Monoclinic TiPt7Si5Ge3 from first principles

The starting structure is that of PtSi (Pnma), with 3/8 of the Si replaced by Ge and 1/8 of the Pt replaced by Ti in one ordered arrangement.

PBEsol: plane-wave DFT (VASP), gave the structure
PET-OMat-S: machine-learned potential, relaxed for itself
LAK: meta-GGA DFT (VASP), at the PBEsol geometry

Computing times, on virtual CPUs of a shared server
Method | k-points | One run
PBEsol (VASP) | 5×8×3 | 3.2 min on 4 CPUs
LAK (VASP) | 5×8×3 | 3.8 min on 6 CPUs
PET-OMat-S | n/a | under 1 s on 1 CPU
One run is the wall time to compute the 16-atom cell from scratch, at fixed geometry with those k-points, plus any analysis of its bands, orbitals and charges, which differs between methods.

The density of states is a broadened average over interpolated bands, and can be 20% or more from the value at the Fermi level itself. The k-mesh alone can make changes of about 3% in the density of states, so its trend here is hardly resolved.

Method | Formation energy (eV/atom) | Volume per atom (Å³) | Bulk modulus (GPa) | Density of states within 0.4 eV of E_F (states/eV per atom)
PBEsol | −0.628 | 15.43 | n/a | 0.40
PET-OMat-S | −0.572 | 16.00 | 147 | n/a
LAK | n/a | n/a | n/a | 0.35

It has no band gap in PBEsol, and the states at the Fermi level are mainly Pt d and Ti d.

At 0 K, PET-OMat-S finds no imaginary vibration in a supercell of 64 atoms.

The crystal is monoclinic (Pm). Its primitive cell in extended XYZ format, in Å:
16
Lattice="6.0484 0.0004 0 0 0 3.6375 0.0014 -11.223 0" pbc="T T T"
Si 0.506 -3.819 1.819
Si 3.466 -4.616 0
Si 0.563 -9.426 1.819
Si 5.588 -7.486 0
Si 3.554 -10.168 0
Ti 4.886 -5.696 1.819
Ge 5.53 -1.781 0
Ge 2.539 -1.041 1.819
Ge 2.489 -6.524 1.819
Pt 4.216 -2.949 1.819
Pt 1.867 -2.85 0
Pt 1.173 -11.144 0
Pt 4.291 -8.387 1.819
Pt 1.865 -8.397 0
Pt 4.89 -11.148 1.819
Pt 0.978 -5.57 0